Crystal record: MnNi3Se4 (P-43m)

The starting structure is a calculated one from the Open Quantum Materials Database.

How was it computed?
Our DFT code relaxed the cell in PBEsol, with our DFT code's soft PAW datasets, plane waves to 420 eV, Gaussian smearing of 0.1 eV. That geometry also served for the hybrid HSE06 (our DFT code). A copy was also relaxed with the machine-learned potential MACE-MPA-0.

Computing times, on virtual CPUs of a shared AMD EPYC server
Method | k-points | One run
PBEsol (our DFT code) | 8×8×8 | 44 s on 1 CPU
MS1 (VASP) | 8×8×8 | not given
r2SCAN (VASP) | 8×8×8 | not given
HSE06 (our DFT code) | 7×7×7 | 64 s on 8 CPUs
HSE06 (VASP) | 6×6×6 | not given
MACE-MPA-0 | n/a | under 1 s on 1 CPU
PBEsol+DMFT (w2dynamics) | 6×6×6 | not given
One run is the wall time to compute the 8-atom cell from scratch, at fixed geometry with those k-points, plus any analysis of its bands, orbitals and charges, which differs between methods. HSE06 (VASP) takes its exact exchange from every second k-point along each axis. DMFT's k-points and times are for primitive cells, which can have fewer atoms, and one run covers its bands and all the iterations of its loop.

The properties listed below are for a state with no moment on Mn or Ni. The formation energy's elemental references include antiferromagnetic fcc Mn. HSE06 tends to make a metal's bands too wide and its moments too large, so a GGA is often nearer to measurement. The density of states is a broadened average over interpolated bands, and can be 20% or more from the value at the Fermi level itself.

What does the calculation predict?
Method | Formation energy (eV/atom) | Volume per atom (Å³) | Bulk modulus (GPa) | Density of states within 0.4 eV of E_F (states/eV per atom)
PBEsol | −0.371 | 18.30 | n/a | 0.66
HSE06 | n/a | n/a | n/a | 0.45
MACE-MPA-0 | −0.337 | 19.44 | 44 | n/a

It has no band gap in PBEsol, and the states at the Fermi level are mainly Ni d and Se p. It has none in HSE06 either. Dynamical mean-field theory (PBEsol+DMFT in w2dynamics; U = 6 eV and J = 0.76 eV on Mn d; U = 8.5 eV and J = 0.93 eV on Ni d; a static U of 3 eV on Se p) describes the paramagnet at 600 K. Such results depend on U and J, and some true Mott insulators stay metals. The paramagnet is a Fermi liquid. It has a mass enhancement of 1.4 and no large unscreened d moment.

What is known of its stability?
At 0 K, MACE-MPA-0 finds no imaginary vibration in a supercell of 64 atoms.

Where are the atoms?
The crystal is cubic (P-43m). Its primitive cell in JSON:
{"lattice_angstrom": [[5.2709, 0.0, 0.0], [0.0, 5.2709, 0.0], [0.0, 0.0, 5.2709]], "species": ["Mn", "Ni", "Ni", "Ni", "Se", "Se", "Se", "Se"], "fractional": [[0.5, 0.5, 0.5], [0.0, 0.5, 0.5], [0.5, 0.0, 0.5], [0.5, 0.5, 0.0], [0.2496, 0.2496, 0.2496], [0.2496, 0.7504, 0.7504], [0.7504, 0.7504, 0.2496], [0.7504, 0.2496, 0.7504]]}